Crystal record: FePb2C6P6 (P-3)

This crystal was derived from FePb2C6N6 (P-3) by replacing N by P.

How was it computed?
We optimised the atoms and lattice with plane-wave r2SCAN+rVV10 in our DFT code, keeping the symmetry. We then ran the hybrid HSE06 (VASP) on the result.

Computing times, on virtual CPUs of a shared AMD EPYC server
Method | k-points | One run
r2SCAN+rVV10 (our DFT code) | 4×4×5 | 44 s on 1 CPU
r2SCAN+rVV10 (VASP) | 4×4×5 | not given
mBEEF (VASP) | 4×4×5 | not given
r2SCAN (VASP) | 4×4×5 | not given
HSE06 (VASP) | 3×3×3 | not given
HISS (our DFT code) | 4×4×5 | 48 s on 4 CPUs
One run is the wall time to compute the 15-atom cell from scratch, at fixed geometry with those k-points, plus any analysis of its bands, orbitals and charges, which differs between methods.

An atom moved by 0.9 Å as the cell relaxed, so its bonds may not be those that it was built with. The relaxed crystal lies within 0.1 Å of the higher symmetry P-31m. In a test of crystals so near a higher symmetry, about one in twenty had stopped over 1 meV per atom short of its minimum. The properties listed below are for a state with no moment on Fe. Spin-orbit coupling is left out of the properties listed below, though the crystal holds Pb. The formation energy's elemental references include diamond-cubic C and orthorhombic P.

What does the calculation predict?
Band gap (eV): r2SCAN+rVV10 gives 0.86, HSE06 gives 1.46
Formation energy (eV/atom): r2SCAN+rVV10 gives 1.045
Volume per atom (Å³): r2SCAN+rVV10 gives 22.26
Harmonic-mean electron mass (m_e): r2SCAN+rVV10 gives 0.419

In r2SCAN+rVV10 the gap is indirect; the valence edge is mainly Fe d and P p; the conduction edge is mainly C p and Pb p. Local-orbital LDA in the program CP2K disagrees on the band gap, giving 0.37 eV.

What is known of its stability?
In r2SCAN+rVV10 it is unstable against its elements.

Where are the atoms?
The crystal is trigonal (P-3). Its primitive cell in POSCAR format:
FePb2C6P6
1.0
7.6749 0 0
-3.8374 6.6466 0
0 0 6.5465
C P Fe Pb
6 6 1 2
Direct
0.0005 0.2045 0.8485
0.9995 0.7955 0.1515
0.7955 0.796 0.8485
0.2045 0.204 0.1515
0.204 0.9995 0.8485
0.796 0.0005 0.1515
0.0018 0.4045 0.7749
0.9982 0.5955 0.2251
0.5955 0.5974 0.7749
0.4045 0.4026 0.2251
0.4026 0.9982 0.7749
0.5974 0.0018 0.2251
0 0 0
0.3333 0.6667 0.4967
0.6667 0.3333 0.5033